Relaxed structures: In

The outermost plane of In on both faces of a (001) film of In was replaced by Al, Cu or Sn. The film has 5 atoms in its cell. They relaxed, at the in-plane lattice that an earlier step gave it.

A (001) film of In, about 11 Å thick, relaxed in PBEsol (Quantum ESPRESSO):
5
Lattice="3.3597 0 0 0 3.3597 0 0 0 21.9968" pbc="T T F"
In 1.68 1.68 6.41
In 0 0 8.68
In 1.68 1.68 10.998
In 0 0 13.316
In 1.68 1.68 15.587

A (001) film of In, about 11 Å thick, relaxed in LDA (CP2K):
5
Lattice="3.3597 0 0 0 3.3597 0 0 0 21.9968" pbc="T T F"
In 1.68 1.68 6.516
In 0 0 8.726
In 1.68 1.68 10.998
In 0 0 13.271
In 1.68 1.68 15.481

A (001) film of In, about 11 Å thick, with Al for the outermost In, relaxed in PBEsol (Quantum ESPRESSO):
5
Lattice="3.3597 0 0 0 3.3597 0 0 0 22.1287" pbc="T T F"
Al 1.68 1.68 6.746
In 0 0 8.683
In 1.68 1.68 11.064
In 0 0 13.446
Al 1.68 1.68 15.383

A (001) film of In, about 11 Å thick, with Al for the outermost In, relaxed in LDA (CP2K):
5
Lattice="3.3597 0 0 0 3.3597 0 0 0 22.1287" pbc="T T F"
Al 1.68 1.68 6.829
In 0 0 8.727
In 1.68 1.68 11.064
In 0 0 13.401
Al 1.68 1.68 15.299

A (001) film of In, about 11 Å thick, with Cu for the outermost In, relaxed in PBEsol (Quantum ESPRESSO) (doubtful):
5
Lattice="3.3597 0 0 0 3.3597 0 0 0 22.1287" pbc="T T F"
Cu 1.68 1.68 7.824
In 0 0 8.814
In 1.68 1.68 11.064
In 0 0 13.315
Cu 1.68 1.68 14.305

A (001) film of In, about 11 Å thick, with Cu for the outermost In, relaxed in LDA (CP2K):
5
Lattice="3.3597 0 0 0 3.3597 0 0 0 22.1287" pbc="T T F"
Cu 1.68 1.68 7.923
In 0 0 8.837
In 1.68 1.68 11.064
In 0 0 13.292
Cu 1.68 1.68 14.206

A (001) film of In, about 11 Å thick, with Sn for the outermost In, relaxed in PBEsol (Quantum ESPRESSO):
5
Lattice="3.3597 0 0 0 3.3597 0 0 0 22.1287" pbc="T T F"
Sn 1.68 1.68 6.564
In 0 0 8.79
In 1.68 1.68 11.064
In 0 0 13.339
Sn 1.68 1.68 15.565

A (001) film of In, about 11 Å thick, with Sn for the outermost In, relaxed in LDA (CP2K):
5
Lattice="3.3597 0 0 0 3.3597 0 0 0 22.1287" pbc="T T F"
Sn 1.68 1.68 6.636
In 0 0 8.831
In 1.68 1.68 11.064
In 0 0 13.298
Sn 1.68 1.68 15.493
